Relaxed structures: Hf3TiC2S2

The Ti and Hf atoms of Hf3TiC2S2 were arranged in different patterns on the sites that they share. All patterns used one cell of 16 atoms with 8 of these sites, and the atoms and the lattice relaxed.

Hf3TiC2S2 (P3m1), relaxed in r2SCAN (VASP):
{"group": "P3m1", "cell": {"a": 3.341, "c": 11.792}, "sites": [["C", "1c", "2/3", "1/3", 0.1006], ["C", "1c", "2/3", "1/3", 0.5901], ["Hf", "1a", 0, 0, 0.6923], ["Hf", "1a", 0, 0, 0], ["Hf", "1b", "1/3", "2/3", 0.487], ["S", "1a", 0, 0, 0.3356], ["S", "1b", "1/3", "2/3", 0.8457], ["Ti", "1b", "1/3", "2/3", 0.1923]]}

Hf3TiC2S2 (P3m1), relaxed in PBEsol (GPAW):
{"group": "P3m1", "cell": {"a": 3.314, "c": 11.755}, "sites": [["C", "1c", "2/3", "1/3", 0.1024], ["C", "1c", "2/3", "1/3", 0.5897], ["Hf", "1a", 0, 0, 0.6932], ["Hf", "1a", 0, 0, 0.9994], ["Hf", "1b", "1/3", "2/3", 0.4856], ["S", "1a", 0, 0, 0.334], ["S", "1b", "1/3", "2/3", 0.8461], ["Ti", "1b", "1/3", "2/3", 0.1932]]}

Hf3TiC2S2 (P-3m1), P-3m1 order with 20% unlike pairs, relaxed in PBEsol (GPAW):
{"group": "P-3m1", "cell": {"a": 3.314, "c": 23.509}, "sites": [["C", "1a", 0, 0, 0], ["C", "1b", 0, 0, 0.5], ["C", "2c", 0, 0, 0.2436], ["Hf", "2d", "1/3", "2/3", 0.2952], ["Hf", "2d", "1/3", "2/3", 0.4482], ["Hf", "2d", "1/3", "2/3", 0.948], ["S", "2d", "1/3", "2/3", 0.1278], ["S", "2d", "1/3", "2/3", 0.6282], ["Ti", "2d", "1/3", "2/3", 0.8017]]}

Hf3TiC2S2 (P-6m2), relaxed in PBEsol (GPAW):
{"group": "P-6m2", "cell": {"a": 3.312, "c": 23.527}, "sites": [["C", "2h", "1/3", "2/3", 0.1155], ["C", "2h", "1/3", "2/3", 0.3717], ["Hf", "2g", 0, 0, 0.4236], ["Hf", "2i", "2/3", "1/3", 0.167], ["Hf", "2i", "2/3", "1/3", 0.32], ["S", "1e", "2/3", "1/3", 0], ["S", "1f", "2/3", "1/3", 0.5], ["S", "2g", 0, 0, 0.2436], ["Ti", "2g", 0, 0, 0.0697]]}

Hf3TiC2S2 (P-3m1), P-3m1 order with 5% unlike pairs, relaxed in r2SCAN (VASP):
{"group": "P-3m1", "cell": {"a": 3.339, "c": 23.6}, "sites": [["C", "1a", 0, 0, 0], ["C", "1b", 0, 0, 0.5], ["C", "2c", 0, 0, 0.2441], ["Hf", "2d", "1/3", "2/3", 0.1926], ["Hf", "2d", "1/3", "2/3", 0.5512], ["Hf", "2d", "1/3", "2/3", 0.7047], ["S", "2d", "1/3", "2/3", 0.3721], ["S", "2d", "1/3", "2/3", 0.8829], ["Ti", "2d", "1/3", "2/3", 0.045]]}

Hf3TiC2S2 (P-3m1), P-3m1 order with 5% unlike pairs, relaxed in PBEsol (GPAW):
{"group": "P-3m1", "cell": {"a": 3.313, "c": 23.523}, "sites": [["C", "1a", 0, 0, 0], ["C", "1b", 0, 0, 0.5], ["C", "2c", 0, 0, 0.2434], ["Hf", "2d", "1/3", "2/3", 0.1915], ["Hf", "2d", "1/3", "2/3", 0.5518], ["Hf", "2d", "1/3", "2/3", 0.7047], ["S", "2d", "1/3", "2/3", 0.3717], ["S", "2d", "1/3", "2/3", 0.8842], ["Ti", "2d", "1/3", "2/3", 0.0452]]}
